Relaxed structures: CoAuSi2

A uniaxial stress strained CoAuSi2 along [100]. Positive strain is tensile. Indices refer to the conventional cell of the ordered crystal (Pmn21). The atoms and the rest of the lattice relaxed, so that the only stress is the imposed one.

CoAuSi2 (Pmn21), -1.2% uniaxial strain along [100], relaxed in PBE (VASP):
{"group": "Pmn2_1", "cell": {"a": 3.468, "b": 5.511, "c": 5.97}, "sites": [["Au", "2a", 0, 0.2713, 0.6817], ["Co", "2a", 0, 0.7564, 0.8011], ["Si", "2a", 0, 0.4009, 0.0886], ["Si", "2a", 0, 0.9354, 0.4286]]}

CoAuSi2 (Pmn21), -2.4% uniaxial strain along [100], relaxed in PBE (VASP):
{"group": "Pmn2_1", "cell": {"a": 3.426, "b": 5.542, "c": 5.994}, "sites": [["Au", "2a", 0, 0.2724, 0.6819], ["Co", "2a", 0, 0.7567, 0.8013], ["Si", "2a", 0, 0.3999, 0.0868], ["Si", "2a", 0, 0.9373, 0.43]]}

CoAuSi2 (Pmn21), -3.6% uniaxial strain along [100], relaxed in PBE (VASP):
{"group": "Pmn2_1", "cell": {"a": 3.384, "b": 5.581, "c": 6.013}, "sites": [["Au", "2a", 0, 0.2737, 0.6819], ["Co", "2a", 0, 0.7568, 0.8016], ["Si", "2a", 0, 0.399, 0.085], ["Si", "2a", 0, 0.9392, 0.4315]]}

CoAuSi2 (Pmn21), -3.6% uniaxial strain along [100], other dimensions held, relaxed in PBE (VASP):
{"group": "Pmn2_1", "cell": {"a": 3.384, "b": 5.483, "c": 5.945}, "sites": [["Au", "2a", 0, 0.2737, 0.6809], ["Co", "2a", 0, 0.7585, 0.8032], ["Si", "2a", 0, 0.3982, 0.0863], ["Si", "2a", 0, 0.9369, 0.4296]]}
